Computed properties of NbW2CN2 (C2)

The starting structure is that of WN (P-6m2), with 1/3 of the W replaced by Nb and 1/3 of the N replaced by C in one ordered arrangement.

How was it computed?
Structure relaxed by PBEsol in a DFT program. Relaxed separately: the machine-learned potential PET-OMAD-S.

Computing times, on virtual CPUs of a shared Intel Xeon (Granite Rapids) server
Method | k-points | One run
PBEsol | 10×10×10 | 1.7 min on 2 CPUs
r2SCAN | 10×10×10 | 1.8 min on 2 CPUs
PET-OMAD-S | n/a | under 1 s on 1 CPU
One run is the wall time to compute the 6-atom cell from scratch, at fixed geometry with those k-points, plus any analysis of its bands, orbitals and charges, which differs between methods.

The density of states is a broadened average over interpolated bands, and can be 20% or more from the value at the Fermi level itself. The formation energy's elemental references include diamond-cubic C.

Where are the atoms?
The crystal is monoclinic (C2). Its primitive cell in fractional coordinates:
a, b, c = 4.049, 4.049, 4.063 Å; α, β, γ = 103.47°, 103.47°, 76.61°
C 0.3368 0.6632 0.5
N 0.9983 0.334 0.8294
N 0.666 0.0017 0.1706
Nb 0.1661 0.8339 0
W 0.8339 0.5011 0.3334
W 0.4989 0.1661 0.6666

What does the calculation predict?
Formation energy (eV/atom): PBEsol gives −0.637, PET-OMAD-S gives −0.630
Volume per atom (Å³): PBEsol gives 10.31, PET-OMAD-S gives 10.34
Bulk modulus (GPa): PET-OMAD-S gives 352
Density of states at E_F (states/eV per atom): PBEsol gives 0.30

It has no band gap in PBEsol, and the states at the Fermi level are mainly W d and Nb d.

What is known of its stability?
At 0 K, PET-OMAD-S finds no imaginary vibration in a supercell of 48 atoms.